Relaxed structures: SnSi3C2Ge2

Films of SnSi3C2Ge2 with (11-20) faces were cut to different thicknesses. Each has the bulk's composition, and bare surfaces. Indices refer to the conventional cell of the ordered crystal (P3m1). The in-plane lattice was held at the bulk's, and all atoms relaxed.

SnSi3C2Ge2 (P3m1), relaxed in r2SCAN:
{"group": "P3m1", "cell": {"a": 3.611, "c": 12.046}, "sites": [["C", "1a", 0, 0, 0.9942], ["C", "1b", "1/3", "2/3", 0.7497], ["Ge", "1a", 0, 0, 0.511], ["Ge", "1c", "2/3", "1/3", 0.2365], ["Si", "1a", 0, 0, 0.3151], ["Si", "1b", "1/3", "2/3", 0.5925], ["Si", "1c", "2/3", "1/3", 0.0382], ["Sn", "1a", 0, 0, 0.8108]]}

The (11-20) surface of SnSi3C2Ge2 (P3m1), 3.6 Å film, relaxed in r2SCAN:
16
Lattice="12.0402 0 0 0 6.2538 0 0 0 14.797" pbc="T T F"
Ge 6.052 3.143 6.023
Ge 9.226 4.915 6.078
C 3.259 1.356 6.844
Sn 2.136 3.043 7.057
Si 8.149 3.127 7.112
Si 5 1.429 7.189
C 0.07 3.2 7.205
Si 11.283 4.802 7.213
C 0.07 0.074 7.592
Si 11.283 1.675 7.584
Si 5 4.556 7.608
Si 8.149 0 7.685
Sn 2.136 6.17 7.74
C 3.259 4.483 7.953
Ge 9.226 1.788 8.719
Ge 6.052 0.016 8.774

The (11-20) surface of SnSi3C2Ge2 (P3m1), 3.6 Å film, relaxed in PBEsol:
16
Lattice="12.0559 0 0 0 6.2247 0 0 0 14.797" pbc="T T F"
Ge 6.07 3.149 6.002
Ge 9.235 4.871 6.045
C 3.267 1.348 6.816
Sn 2.139 3.03 7.066
Si 8.151 3.106 7.14
Si 5.014 1.43 7.178
C 0.072 3.185 7.192
Si 11.286 4.78 7.216
C 0.072 0.073 7.605
Si 11.286 1.668 7.581
Si 5.014 4.542 7.619
Sn 2.139 6.142 7.731
Si 8.151 6.219 7.657
C 3.267 4.461 7.981
Ge 6.07 0.036 8.795
Ge 9.235 1.758 8.752

The (11-20) surface of SnSi3C2Ge2 (P3m1), 5.4 Å film, relaxed in r2SCAN:
24
Lattice="12.0402 0 0 0 6.2538 0 0 0 16.594" pbc="T T F"
Ge 9.281 5.358 5.941
Ge 5.907 3.373 6.165
Si 4.88 1.283 6.646
Sn 2.216 3.142 6.555
C 3.119 1.202 6.705
Si 8.199 3.401 6.874
Si 11.364 4.895 7.055
C 0.118 3.246 7.527
Ge 9.093 1.688 8.297
Si 11.442 1.687 8.297
Si 4.928 4.032 8.297
C 3.086 4.192 8.297
Si 8.344 5.626 8.297
C 0.112 6.16 8.297
Sn 2.363 6.221 8.297
Ge 5.987 6.15 8.297
C 0.118 3.246 9.067
Si 11.364 4.895 9.539
Si 8.199 3.401 9.72
C 3.119 1.202 9.889
Si 4.88 1.283 9.948
Sn 2.216 3.142 10.039
Ge 5.907 3.373 10.429
Ge 9.281 5.358 10.653

The (11-20) surface of SnSi3C2Ge2 (P3m1), 5.4 Å film, relaxed in PBEsol:
24
Lattice="12.0559 0 0 0 6.2247 0 0 0 16.594" pbc="T T F"
Ge 9.29 5.365 5.939
Ge 5.906 3.411 6.09
Sn 2.215 3.119 6.575
C 3.123 1.192 6.7
Si 4.892 1.338 6.722
Si 8.181 3.398 6.893
Si 11.376 4.858 7.05
C 0.129 3.213 7.53
Ge 9.103 1.665 8.297
Si 11.458 1.652 8.297
Si 4.945 3.931 8.297
C 3.101 4.172 8.297
Si 8.377 5.574 8.297
C 0.119 6.108 8.297
Ge 6.004 6.068 8.297
Sn 2.37 6.191 8.297
C 0.129 3.213 9.064
Si 11.376 4.858 9.544
Si 8.181 3.398 9.701
C 3.123 1.192 9.894
Si 4.892 1.338 9.872
Sn 2.215 3.119 10.019
Ge 5.906 3.411 10.504
Ge 9.29 5.365 10.655

The (11-20) surface of SnSi3C2Ge2 (P3m1), 7.2 Å film, relaxed in r2SCAN:
32
Lattice="12.0402 0 0 0 6.2538 0 0 0 18.391" pbc="T T F"
Ge 5.84 3.428 5.84
Ge 9.369 5.327 5.906
Si 8.158 3.448 6.634
C 3.162 1.199 6.729
Si 4.922 1.412 6.712
Sn 2.122 3.016 6.778
C 0.059 3.197 7.115
Si 11.364 4.85 7.199
Si 4.989 4.045 8.093
Si 8.268 5.955 8.063
Ge 9.096 1.945 8.263
Si 11.536 1.939 8.344
C 3.118 4.179 8.288
C 0.091 6.181 8.294
Sn 2.337 6.212 8.276
Ge 5.917 6.206 8.279
Si 11.536 5.066 10.047
C 3.118 1.052 10.103
C 0.091 3.054 10.097
Sn 2.337 3.085 10.115
Ge 5.917 3.079 10.112
Ge 9.096 5.072 10.128
Si 4.989 0.918 10.298
Si 8.268 2.828 10.328
Si 11.364 1.724 11.192
C 0.059 0.07 11.276
Sn 2.122 6.143 11.613
C 3.162 4.326 11.662
Si 4.922 4.539 11.679
Si 8.158 0.321 11.757
Ge 9.369 2.2 12.485
Ge 5.84 0.301 12.551

The (11-20) surface of SnSi3C2Ge2 (P3m1), 7.2 Å film, relaxed in PBEsol:
32
Lattice="12.0559 0 0 0 6.2247 0 0 0 18.391" pbc="T T F"
Ge 5.864 3.444 5.821
Ge 9.397 5.305 5.857
C 3.171 1.211 6.744
Si 8.168 3.465 6.688
Si 4.937 1.451 6.751
Sn 2.108 3.011 6.791
C 0.041 3.171 7.122
Si 11.353 4.825 7.217
Si 8.274 5.855 8.047
Si 4.984 4.016 8.075
Ge 9.121 1.897 8.275
C 3.116 4.167 8.292
C 0.095 6.148 8.311
Sn 2.342 6.192 8.282
Ge 5.926 6.179 8.297
Si 11.569 1.911 8.376
Si 11.569 5.024 10.015
C 3.116 1.055 10.099
C 0.095 3.036 10.08
Sn 2.342 3.08 10.109
Ge 5.926 3.066 10.094
Ge 9.121 5.009 10.116
Si 4.984 0.903 10.316
Si 8.274 2.743 10.344
Si 11.353 1.712 11.174
C 0.041 0.059 11.269
C 3.171 4.323 11.647
Si 4.937 4.563 11.64
Sn 2.108 6.123 11.6
Si 8.168 0.352 11.703
Ge 9.397 2.192 12.534
Ge 5.864 0.332 12.57

The (11-20) surface of SnSi3C2Ge2 (P3m1), 9.0 Å film, relaxed in r2SCAN:
40
Lattice="12.0402 0 0 0 6.2538 0 0 0 20.188" pbc="T T F"
Ge 5.799 3.439 5.872
Ge 9.435 5.378 5.926
Si 4.868 1.368 6.604
Si 8.168 3.503 6.585
C 3.116 1.195 6.713
Sn 2.133 3.067 6.714
C 0.089 3.234 7.189
Si 11.361 4.853 7.299
Si 8.283 6.003 8.045
Ge 9.128 1.969 8.137
Si 4.952 4.062 8.106
Ge 5.92 6.202 8.159
C 3.093 4.183 8.321
Sn 2.328 6.228 8.304
Si 11.555 2.001 8.449
C 0.079 6.208 8.458
C 3.088 1.001 10.094
Si 4.972 0.967 10.094
C 0.05 2.917 10.094
Si 8.223 2.947 10.094
Sn 2.306 3.069 10.094
Ge 5.876 3.133 10.094
Ge 9.149 5.114 10.094
Si 11.599 5.154 10.094
Si 11.555 2.001 11.739
C 0.079 6.208 11.73
C 3.093 4.183 11.867
Sn 2.328 6.228 11.884
Ge 5.92 6.202 12.029
Ge 9.128 1.969 12.051
Si 4.952 4.062 12.082
Si 8.283 6.003 12.143
Si 11.361 4.853 12.889
C 0.089 3.234 12.999
C 3.116 1.195 13.475
Sn 2.133 3.067 13.474
Si 4.868 1.368 13.584
Si 8.168 3.503 13.603
Ge 5.799 3.439 14.316
Ge 9.435 5.378 14.262

The (11-20) surface of SnSi3C2Ge2 (P3m1), 9.0 Å film, relaxed in PBEsol:
40
Lattice="12.0559 0 0 0 6.2247 0 0 0 20.188" pbc="T T F"
Ge 5.809 3.465 5.87
Ge 9.468 5.367 5.909
Si 4.878 1.397 6.632
Si 8.163 3.534 6.649
C 3.123 1.206 6.731
Sn 2.135 3.077 6.704
C 0.087 3.217 7.21
Si 11.344 4.826 7.348
Si 8.287 5.907 8.05
Ge 9.15 1.924 8.125
Si 4.937 4.028 8.103
Ge 5.927 6.171 8.17
C 3.083 4.168 8.333
Sn 2.329 6.209 8.307
Si 11.584 1.967 8.463
C 0.088 6.184 8.475
C 3.086 1.004 10.094
Si 4.964 0.969 10.094
C 0.055 2.918 10.094
Si 8.238 2.878 10.094
Sn 2.307 3.059 10.094
Ge 5.894 3.134 10.094
Ge 9.199 5.041 10.094
Si 11.645 5.094 10.094
Si 11.584 1.967 11.725
C 0.088 6.184 11.713
C 3.083 4.168 11.855
Sn 2.329 6.209 11.881
Ge 5.927 6.171 12.018
Ge 9.15 1.924 12.063
Si 4.937 4.028 12.085
Si 8.287 5.907 12.138
Si 11.344 4.826 12.84
C 0.087 3.217 12.978
C 3.123 1.206 13.457
Sn 2.135 3.077 13.484
Si 8.163 3.534 13.539
Si 4.878 1.397 13.556
Ge 5.809 3.465 14.318
Ge 9.468 5.367 14.279
